Relaxed structures: ScOI

The amount of Br in a sheet of ScOI was varied, by putting it in place of one I atom (2-fold site) in cells of 24 and 12 atoms. In each cell the atoms and the in-plane lattice relaxed.

A sheet of ScOI, relaxed in HSE06 (our DFT code):
12
Lattice="0 3.8584 0 -7.2093 0 0 0 0 19.4816" pbc="T T F"
I -1.211 0 6.524
I -4.795 1.929 6.887
Sc -6.588 0 8.778
Sc -2.994 0 8.807
O -6.62 1.929 9.64
O -2.962 1.929 9.641
O -4.817 0 9.84
O -1.158 0 9.842
Sc -4.785 1.929 10.675
Sc -1.19 1.929 10.704
I -2.983 0 12.595
I -6.567 1.929 12.958

A sheet of ScOI, relaxed in optB88-vdW (CP2K):
12
Lattice="0 3.8756 0 -7.2277 0 0 0 0 19.4816" pbc="T T F"
I -1.213 0 6.512
I -4.807 1.938 6.872
Sc -6.606 0 8.767
Sc -3.003 0 8.792
O -6.637 1.938 9.634
O -2.967 1.938 9.635
O -4.832 0 9.846
O -1.161 0 9.847
Sc -4.796 1.938 10.69
Sc -1.192 1.938 10.715
I -2.992 0 12.61
I -6.585 1.938 12.97

Br substituting for I (2-fold site) in a sheet of ScOI, 12.5% Br, relaxed in HSE06 (our DFT code):
24
Lattice="-7.1878 3.8495 0 0 -7.6989 0 0 0 19.4816" pbc="T T F"
I -1.211 -3.848 6.528
I -1.211 -0.001 6.528
I -4.788 -1.925 6.896
I -4.763 1.925 6.888
Sc -2.985 -3.851 8.82
Sc -6.567 -3.843 8.776
Sc -6.567 -0.007 8.776
Sc -2.985 0.002 8.82
O -6.603 1.925 9.61
O -2.957 -5.774 9.661
O -6.599 -1.925 9.655
O -2.95 -1.925 9.657
O -4.806 -3.85 9.855
O -1.152 -3.851 9.855
O -4.806 0.001 9.855
O -1.152 0.001 9.855
Sc -1.187 -5.774 10.724
Sc -4.769 -1.925 10.697
Sc -1.17 -1.925 10.711
Sc -4.788 1.925 10.686
I -2.976 -3.849 12.618
I -2.976 0 12.618
Br -6.548 1.925 12.706
I -6.55 -1.925 12.986

Br substituting for I (2-fold site) in a sheet of ScOI, 12.5% Br, relaxed in PBEsol (our DFT code):
24
Lattice="-7.1322 3.8201 0 0 -7.6402 0 0 0 19.4816" pbc="T T F"
I -1.201 -3.819 6.536
I -1.201 -0.001 6.536
I -4.748 -1.91 6.92
I -4.729 1.91 6.913
Sc -6.515 -3.814 8.773
Sc -2.965 -3.822 8.812
Sc -6.515 -0.006 8.773
Sc -2.965 0.001 8.812
O -6.55 1.91 9.614
O -2.935 -5.73 9.656
O -6.547 -1.91 9.657
O -2.928 -1.91 9.652
O -4.768 -3.821 9.859
O -1.145 -3.821 9.851
O -4.768 0.001 9.859
O -1.145 0.001 9.851
Sc -1.18 -5.73 10.726
Sc -4.73 -1.91 10.703
Sc -1.163 -1.91 10.716
Sc -4.749 1.91 10.695
I -2.952 -3.82 12.592
I -2.952 0 12.592
Br -6.498 1.91 12.705
I -6.5 -1.91 12.975

Br substituting for I (2-fold site) in a sheet of ScOI, 12.5% Br, relaxed in r2SCAN (our DFT code):
24
Lattice="-7.1994 3.8593 0 0 -7.7185 0 0 0 19.4816" pbc="T T F"
I -1.214 -3.858 6.524
I -1.214 -0.002 6.524
I -4.795 -1.93 6.895
I -4.773 1.93 6.887
Sc -6.579 -3.853 8.771
Sc -2.989 -3.861 8.816
Sc -6.579 -0.007 8.771
Sc -2.989 0.002 8.816
O -6.615 1.93 9.608
O -2.96 -5.789 9.66
O -6.611 -1.93 9.653
O -2.954 -1.93 9.656
O -4.815 -3.86 9.855
O -1.153 -3.86 9.857
O -4.815 0.001 9.855
O -1.153 0.001 9.857
Sc -1.188 -5.789 10.729
Sc -4.778 -1.93 10.701
Sc -1.171 -1.93 10.716
Sc -4.797 1.93 10.69
I -2.98 -3.859 12.619
I -2.98 0 12.619
Br -6.557 1.93 12.709
I -6.559 -1.93 12.989

Br substituting for I (2-fold site) in a sheet of ScOI, 12.5% Br, relaxed in optB88-vdW (CP2K):
24
Lattice="-7.2043 3.8652 0 0 -7.7305 0 0 0 19.4816" pbc="T T F"
I -1.212 -3.864 6.515
I -1.212 -0.001 6.515
I -4.795 -1.933 6.88
I -4.776 1.933 6.872
Sc -6.583 -3.859 8.765
Sc -2.992 -3.866 8.804
Sc -6.583 -0.006 8.765
Sc -2.992 0.001 8.804
O -6.616 -1.933 9.648
O -6.616 1.933 9.607
O -2.963 -5.798 9.655
O -2.956 -1.933 9.652
O -4.819 -3.866 9.86
O -1.155 -3.865 9.863
O -4.819 0 9.86
O -1.155 0 9.863
Sc -1.19 -5.798 10.737
Sc -4.782 -1.933 10.711
Sc -1.173 -1.933 10.724
Sc -4.798 1.933 10.701
I -2.984 -3.865 12.631
I -2.984 0 12.631
Br -6.563 1.933 12.722
I -6.565 -1.933 12.996

Br substituting for I (2-fold site) in a sheet of ScOI, 25% Br, relaxed in HSE06 (our DFT code):
12
Lattice="0 3.8452 0 -7.1615 0 0 0 0 19.4816" pbc="T T F"
I -1.211 0 6.532
I -4.753 1.923 6.898
Sc -6.542 0 8.774
Sc -2.974 0 8.833
O -6.577 1.923 9.625
O -2.943 1.923 9.675
O -4.791 0 9.87
O -1.145 0 9.869
Sc -4.77 1.923 10.707
Sc -1.166 1.923 10.731
I -2.966 0 12.643
Br -6.525 1.923 12.732

Br substituting for I (2-fold site) in a sheet of ScOI, 25% Br, relaxed in PBEsol (our DFT code):
12
Lattice="0 3.8162 0 -7.1062 0 0 0 0 19.4816" pbc="T T F"
I -1.201 0 6.54
I -4.716 1.908 6.921
Sc -6.49 0 8.771
Sc -2.954 0 8.825
O -6.525 1.908 9.628
O -2.922 1.908 9.671
O -4.753 0 9.874
O -1.137 0 9.865
Sc -4.731 1.908 10.715
Sc -1.159 1.908 10.735
I -2.942 0 12.615
Br -6.475 1.908 12.729

Br substituting for I (2-fold site) in a sheet of ScOI, 25% Br, relaxed in r2SCAN (our DFT code):
12
Lattice="0 3.8541 0 -7.1712 0 0 0 0 19.4816" pbc="T T F"
I -1.213 0 6.528
I -4.76 1.927 6.896
Sc -6.551 0 8.77
Sc -2.977 0 8.829
O -6.588 1.927 9.623
O -2.946 1.927 9.674
O -4.798 0 9.871
O -1.145 0 9.871
Sc -4.777 1.927 10.711
Sc -1.167 1.927 10.737
I -2.97 0 12.644
Br -6.532 1.927 12.735

Br substituting for I (2-fold site) in a sheet of ScOI, 25% Br, relaxed in optB88-vdW (CP2K):
12
Lattice="0 3.8592 0 -7.1768 0 0 0 0 19.4816" pbc="T T F"
I -1.211 0 6.518
I -4.76 1.93 6.882
Sc -6.558 0 8.762
Sc -2.981 0 8.818
O -6.592 1.93 9.618
O -2.948 1.93 9.674
O -4.804 0 9.873
O -1.147 0 9.874
Sc -4.78 1.93 10.722
Sc -1.169 1.93 10.745
I -2.972 0 12.657
Br -6.538 1.93 12.747
